Relaxed structures: YSc2N3

Films of YSc2N3 with (010) faces were cut to different thicknesses. Each has the bulk's composition, and bare surfaces. The in-plane lattice was held at the bulk's, and all atoms relaxed.

The (010) surface of YSc2N3 (Immm), 4.6 Å film, relaxed in PBEsol (VASP):
12
Lattice="9.7747 0 0 0 3.2502 0 0 0 15.3143" pbc="T T F"
Y 4.887 1.625 6.379
N 3.17 0 6.556
N 6.605 0 6.556
N 0 0 6.678
Sc 1.582 1.625 6.661
Sc 8.192 1.625 6.661
N 4.887 1.625 8.636
Sc 3.305 0 8.653
Sc 6.47 0 8.653
N 1.717 1.625 8.759
N 8.058 1.625 8.759
Y 0 0 8.935

The (010) surface of YSc2N3 (Immm), 6.9 Å film, relaxed in PBEsol (VASP):
18
Lattice="9.7747 0 0 0 3.2502 0 0 0 17.6286" pbc="T T F"
N 0 0 6.533
Y 4.887 1.625 6.502
N 3.169 0 6.598
N 6.606 0 6.598
Sc 1.614 1.625 6.608
Sc 8.161 1.625 6.608
Y 0 0 8.814
Sc 3.261 0 8.814
Sc 6.514 0 8.814
N 1.699 1.625 8.814
N 4.887 1.625 8.814
N 8.075 1.625 8.814
N 3.169 0 11.031
N 6.606 0 11.031
Sc 1.614 1.625 11.021
Sc 8.161 1.625 11.021
N 0 0 11.096
Y 4.887 1.625 11.127

The (010) surface of YSc2N3 (Immm), 9.3 Å film, relaxed in PBEsol (VASP):
24
Lattice="9.7747 0 0 0 3.2502 0 0 0 19.9429" pbc="T T F"
Y 4.887 1.625 6.455
N 0 0 6.576
N 3.164 0 6.592
N 6.61 0 6.592
Sc 1.596 1.625 6.629
Sc 8.179 1.625 6.629
N 4.887 1.625 8.733
Sc 3.246 0 8.77
Sc 6.529 0 8.77
N 1.705 1.625 8.814
N 8.07 1.625 8.814
Y 0 0 8.885
N 3.183 0 11.129
N 6.592 0 11.129
Y 4.887 1.625 11.058
N 0 0 11.21
Sc 1.641 1.625 11.173
Sc 8.133 1.625 11.173
Sc 3.292 0 13.314
Sc 6.483 0 13.314
N 1.723 1.625 13.351
N 4.887 1.625 13.367
N 8.052 1.625 13.351
Y 0 0 13.488
